InGaTi5Sb7 (R3m)

This crystal was derived from InGaAl5P7 (R3m; itself made from AlP by substitution) by replacing P by Sb, then replacing Al by Ti.

We optimised the atoms and lattice with plane-wave r2SCAN in our DFT code, keeping the symmetry. For comparison we relaxed it with PBEsol (our DFT code).

Computing times, on virtual CPUs of a shared AMD EPYC server
Method | k-points | One run
r2SCAN (our DFT code) | 8×8×8 | 2.5 min on 12 CPUs
r2SCAN (VASP) | 8×8×8 | not given
PBEsol (our DFT code) | 8×8×8 | 2.8 min on 6 CPUs
TASK (VASP) | 8×8×8 | not given
r2SCAN (our DFT code, second run) | 8×8×8 | 4.1 min on 4 CPUs
One run is the wall time to compute the 14-atom cell from scratch, at fixed geometry with those k-points, plus any analysis of its bands, orbitals and charges, which differs between methods.

An atom moved by 1.2 Å as the cell relaxed, so its bonds may not be those that it was built with. The cell's proportions changed by 39% as it relaxed. A machine-learned potential finds that this structure, once disturbed, distorts and gains at least 159 meV per atom. r2SCAN tends to overstate a metal's moments. The density of states is a broadened average over interpolated bands, and can be 20% or more from the value at the Fermi level itself. Bulk InGaTi5Sb7 was computed with parallel spins. At its relaxed geometry under PBEsol, one antiparallel start ends within 15 meV per magnetic atom, so the true order is left open. That test may not hold for r2SCAN, which finds much larger moments.

The crystal is trigonal (R3m). Its primitive cell in fractional coordinates:
a, b, c = 4.619, 4.619, 20.066 Å; α, β, γ = 90°, 96.61°, 120°
Ti 0.0153 0.0077 0.023
Ti 0.1033 0.5516 0.6549
Ti 0.6774 0.8387 0.5161
Ti 0.2942 0.1471 0.4413
Ti 0.3928 0.6964 0.0891
Sb 0.6658 0.3329 0.9986
Sb 0.1987 0.5994 0.7981
Sb 0.7893 0.8947 0.684
Sb 0.383 0.1915 0.5744
Sb 0.9529 0.4764 0.4293
Sb 0.4983 0.7491 0.2474
Sb 0.1015 0.0507 0.1522
Ga 0.8602 0.4301 0.2903
In 0.5674 0.2837 0.8511

Formation energy (eV/atom): r2SCAN gives −0.121, PBEsol gives −0.044
Spin moment per atom (μB): r2SCAN gives 0.19, PBEsol gives 0.11
Volume per atom (Å³): r2SCAN gives 26.24, PBEsol gives 24.60
Density of states within 0.4 eV of E_F (states/eV per atom): r2SCAN gives 0.57, PBEsol gives 0.86

It has no band gap in r2SCAN, and the states at the Fermi level are mainly Ti d. TASK in the program VASP disagrees on the spin moment per atom, giving 0.37 μB. The hybrid HSE06 in our DFT code has no result, as its electronic state failed the program's own checks.

At 0 K, the machine-learned potential PET-OMat-S finds a vibration that is very soft or unstable.